Relaxed structures: Zn4SSe2Te

In Zn4SSe2Te, one S atom in 4 was replaced by Cl or As. All runs used one cell of 32 atoms, in which the atoms and the lattice relaxed.

Zn4SSe2Te (Cm), relaxed in r2SCAN:
{"group": "Cm", "cell": {"a": 13.375, "b": 4.043, "c": 6.988, "beta": 100.23}, "sites": [["S", "2a", 0.4386, 0.5, 0.3145], ["Se", "2a", 0.184, 0.5, 0.5516], ["Se", "2a", 0.1912, 0, 0.0715], ["Te", "2a", 0.4364, 0, 0.8114], ["Zn", "2a", 0.0046, 0, 0.0272], ["Zn", "2a", 0.2376, 0, 0.746], ["Zn", "2a", 0.2596, 0.5, 0.2516], ["Zn", "2a", 0.498, 0, 0.4762]]}

Zn4SSe2Te (Cm), relaxed in PBEsol:
{"group": "Cm", "cell": {"a": 13.288, "b": 4.015, "c": 6.945, "beta": 100.2}, "sites": [["S", "2a", 0.4387, 0.5, 0.3149], ["Se", "2a", 0.1842, 0.5, 0.5515], ["Se", "2a", 0.1911, 0, 0.0715], ["Te", "2a", 0.4363, 0, 0.8112], ["Zn", "2a", 0.0045, 0, 0.0275], ["Zn", "2a", 0.2375, 0, 0.746], ["Zn", "2a", 0.2599, 0.5, 0.2515], ["Zn", "2a", 0.498, 0, 0.4759]]}

Zn4SSe2Te (Cm), relaxed in r2SCAN+D3(BJ)-ATM:
{"group": "Cm", "cell": {"a": 13.321, "b": 4.026, "c": 6.959, "beta": 100.24}, "sites": [["S", "2a", 0.4386, 0.5, 0.3146], ["Se", "2a", 0.184, 0.5, 0.5515], ["Se", "2a", 0.1913, 0, 0.0716], ["Te", "2a", 0.4363, 0, 0.8113], ["Zn", "2a", 0.0047, 0, 0.0273], ["Zn", "2a", 0.2374, 0, 0.7459], ["Zn", "2a", 0.2597, 0.5, 0.2517], ["Zn", "2a", 0.4979, 0, 0.476]]}

Cl substituting for S in Zn4SSe2Te (Cm), 1 in 4, relaxed in r2SCAN:
32
Lattice="-5.4823 -2.0475 -6.8776 -6.7295 6.16 0.0114 7.9714 2.0534 -6.9085" pbc="T T T"
Zn -4.191 6.186 -13.599
Zn -1.052 4.131 -12.057
S 1.267 0.073 -11.642
Zn 1.858 2.097 -10.523
Zn -4.805 4.355 -10.425
Se -2.425 0.008 -9.955
Se 4.267 2.051 -9.971
Se -2.426 4.116 -9.971
Zn -1.985 2.072 -8.635
Zn -8.689 4.12 -8.616
Zn -1.969 6.164 -8.644
Te 0.615 2.046 -8.189
Te -6.094 4.096 -8.176
Te 0.621 6.18 -8.177
Zn 1.379 4.109 -6.851
Zn -5.439 2.049 -6.699
Zn -5.46 6.155 -6.713
Se -2.996 2.033 -6.382
Se -9.723 4.115 -6.374
Se 3.76 4.109 -6.39
Se -3.009 6.176 -6.396
Zn 4.416 2.051 -5.158
Zn -2.536 4.109 -5.172
Zn -2.323 -0.016 -5.126
S 0.016 -0.069 -4.746
S -6.699 2.06 -4.725
Cl 0.012 4.106 -4.746
Zn -6.125 4.073 -3.606
Zn 0.679 1.813 -3.546
Se -3.718 4.103 -3.03
Zn -3.211 2.032 -1.749
Te -0.62 2.059 -1.302

Cl substituting for S in Zn4SSe2Te (Cm), 1 in 4, relaxed in PBEsol:
32
Lattice="-5.4445 -2.032 -6.8359 -6.6826 6.1164 0.01 7.9136 2.0379 -6.8643" pbc="T T T"
Zn -4.167 6.143 -13.517
Zn -1.044 4.102 -11.984
S 1.256 0.073 -11.57
Zn 1.843 2.081 -10.458
Zn -4.777 4.313 -10.368
Se -2.406 0.01 -9.895
Se 4.235 2.036 -9.91
Se -2.408 4.086 -9.912
Zn -1.974 2.058 -8.582
Zn -8.634 4.094 -8.564
Zn -1.961 6.119 -8.593
Te 0.608 2.029 -8.141
Te -6.056 4.066 -8.128
Te 0.612 6.137 -8.13
Zn 1.36 4.08 -6.8
Zn -5.402 2.036 -6.656
Zn -5.423 6.11 -6.672
Se -2.989 6.133 -6.358
Se -2.974 2.017 -6.343
Se -9.657 4.087 -6.336
Se 3.731 4.079 -6.347
Zn -2.304 -0.015 -5.096
Zn 4.387 2.035 -5.128
Zn -2.504 4.08 -5.138
S 0.016 -0.069 -4.717
S -6.651 2.047 -4.694
Cl 0.015 4.077 -4.707
Zn -6.08 4.045 -3.585
Zn 0.671 1.809 -3.528
Se -3.69 4.075 -3.01
Zn -3.195 2.018 -1.736
Te -0.619 2.047 -1.294

As substituting for S in Zn4SSe2Te (Cm), 1 in 4, relaxed in r2SCAN:
32
Lattice="-5.5219 -2.0112 -6.9207 -6.7394 6.0326 -0.0137 7.9554 2.0089 -6.891" pbc="T T T"
Zn -4.252 6.021 -13.6
Zn -1.115 4.018 -12.061
S 1.228 0.023 -11.636
Zn 1.833 2.02 -10.527
Zn -4.879 4.034 -10.549
Se -2.467 -0.023 -9.998
Se 4.234 2.01 -10.001
Se -2.476 4.047 -9.99
Zn -2.029 2.012 -8.668
Zn -8.73 3.998 -8.68
Zn -2.014 6.048 -8.639
Te 0.57 2.029 -8.23
Te -6.146 4.033 -8.225
Te 0.579 6.033 -8.202
Zn 1.228 0.028 -6.697
Zn -5.51 1.99 -6.738
Zn 1.329 4.015 -6.685
Se -3.083 1.994 -6.442
Se -9.768 4.016 -6.436
Se 3.759 4.019 -6.424
Se -3.085 6.054 -6.428
Zn -2.338 0.011 -5.181
Zn -2.358 4.019 -5.184
Zn 4.421 2 -5.149
S -6.743 2.009 -4.759
S -0.017 -0.024 -4.734
As -0.026 4.023 -4.731
Zn 0.655 1.992 -3.649
Zn -6.148 4.012 -3.631
Se -3.761 4.019 -3.104
Zn -3.206 2.018 -1.79
Te -0.622 1.977 -1.331

As substituting for S in Zn4SSe2Te (Cm), 1 in 4, relaxed in PBEsol:
32
Lattice="-5.4908 -1.9964 -6.8801 -6.6984 5.9899 -0.0165 7.903 1.9935 -6.8443" pbc="T T T"
Zn -4.233 5.979 -13.514
Zn -1.111 3.989 -11.986
S 1.214 0.022 -11.56
Zn 1.815 2.006 -10.461
Zn -4.851 4.013 -10.484
Se -2.454 -0.024 -9.937
Se 4.203 1.994 -9.938
Se -2.464 4.019 -9.929
Zn -2.022 1.998 -8.613
Zn -8.678 3.968 -8.628
Zn -2.005 6.005 -8.583
Te 0.559 2.017 -8.179
Te -6.111 4.004 -8.179
Te 0.571 5.988 -8.149
Zn 1.211 0.028 -6.653
Zn -5.484 1.973 -6.699
Zn 1.32 3.986 -6.643
Se -3.071 1.979 -6.403
Se -9.711 3.988 -6.4
Se 3.736 3.988 -6.383
Se -3.074 6.011 -6.388
Zn -2.353 3.99 -5.157
Zn -2.323 0.011 -5.148
Zn 4.397 1.984 -5.115
S -0.021 -0.023 -4.701
S -6.705 1.995 -4.731
As -0.031 3.995 -4.698
Zn 0.656 1.972 -3.628
Zn -6.115 3.983 -3.611
Se -3.739 3.991 -3.089
Zn -3.185 2.003 -1.781
Te -0.618 1.959 -1.33

As substituting for S in Zn4SSe2Te (Cm), 1 in 4, relaxed in r2SCAN+D3(BJ)-ATM:
32
Lattice="-5.5 -2.0028 -6.8911 -6.7122 6.0071 -0.0139 7.9224 1.9998 -6.8602" pbc="T T T"
Zn -4.234 5.995 -13.54
Zn -1.111 4 -12.008
S 1.222 0.023 -11.584
Zn 1.824 2.011 -10.48
Zn -4.86 4.018 -10.504
Se -2.457 -0.024 -9.955
Se 4.216 2 -9.958
Se -2.467 4.03 -9.947
Zn -2.024 2.003 -8.63
Zn -8.696 3.98 -8.643
Zn -2.008 6.022 -8.6
Te 0.565 2.021 -8.194
Te -6.122 4.016 -8.191
Te 0.575 6.006 -8.165
Zn 1.221 0.028 -6.667
Zn -5.489 1.98 -6.71
Zn 1.325 3.997 -6.656
Se -3.072 1.985 -6.414
Se -9.728 3.999 -6.408
Se 3.746 4.001 -6.395
Se -3.074 6.029 -6.399
Zn -2.328 0.012 -5.157
Zn -2.351 4.002 -5.163
Zn 4.405 1.991 -5.125
S -0.018 -0.025 -4.711
S -6.717 2 -4.738
As -0.027 4.006 -4.709
Zn 0.654 1.982 -3.635
Zn -6.125 3.994 -3.615
Se -3.747 4.002 -3.092
Zn -3.193 2.009 -1.783
Te -0.619 1.967 -1.328
